BaZnNF (P4/nmm)

BaZnNF was built from BaZnPF (P4/nmm) by replacing P by N.

How was it computed?
The geometry is from PBE (VASP, 520 eV cutoff) under symmetry constraints. Single-point runs followed with G0W0@PBEsol (VASP). Values from the machine-learned potential SevenNet-0 and LAK (VASP) follow a separate relaxation.

Computing times, on virtual CPUs of a shared server
Method | k-points | One run
PBE (VASP) | 6×6×3 | not given
LAK (VASP) | 6×6×3 | not given
HSE06@PBE (GPAW) | 3×3×2 | 2.4 min on 2 CPUs
G0W0@PBEsol (VASP) | 3×3×1 | not given
SevenNet-0 | n/a | under 1 s on 1 CPU
One run is the wall time to compute the 8-atom cell from scratch, at fixed geometry with those k-points, plus any analysis of its bands, orbitals and charges, which differs between methods.

The G0W0@PBEsol gap is rough, as its k-mesh is coarse. A static permittivity above about 25 can be sensitive to the pseudopotential for Ba. Programs then differ by 10 to 40%, and two that agree can share an error.

What does the calculation predict?
Property | Method and value
Band gap (eV) | PBE gives 1.55, G0W0@PBEsol gives 2.40, LAK gives 2.09
Formation energy (eV/atom) | PBE gives −1.483, SevenNet-0 gives −1.500, LAK gives −1.734
Volume per atom (Å³) | PBE gives 16.46, SevenNet-0 gives 16.79, LAK gives 16.55
Mean static permittivity | PBE gives 35.1
Bulk modulus (GPa) | PBE gives 70, SevenNet-0 gives 63
Harmonic-mean electron mass (m_e) | PBE gives 0.310, LAK gives 0.327
Harmonic-mean hole mass (m_e) | LAK gives 0.96
Long-wavelength refractive index | PBE gives 2.39

In PBE the gap is direct; the valence edge is mainly N p; the conduction edge is mainly N s, Zn s and N p.

What is known of its stability?
At 0 K, PBE finds no imaginary vibration at the zone centre.

Where are the atoms?
The crystal is tetragonal (P4/nmm). Its primitive cell in POSCAR format:
BaZnNF
1.0
3.8253 0 0
0 3.8253 0
0 0 9.0001
F N Zn Ba
2 2 2 2
Direct
0.5 0.5 0.5
0 0 0.5
0 0.5 0.12
0.5 0 0.88
0.5 0.5 0
0 0 0
0.5 0 0.3069
0 0.5 0.6931

Ba has 4 F at 2.58 Å.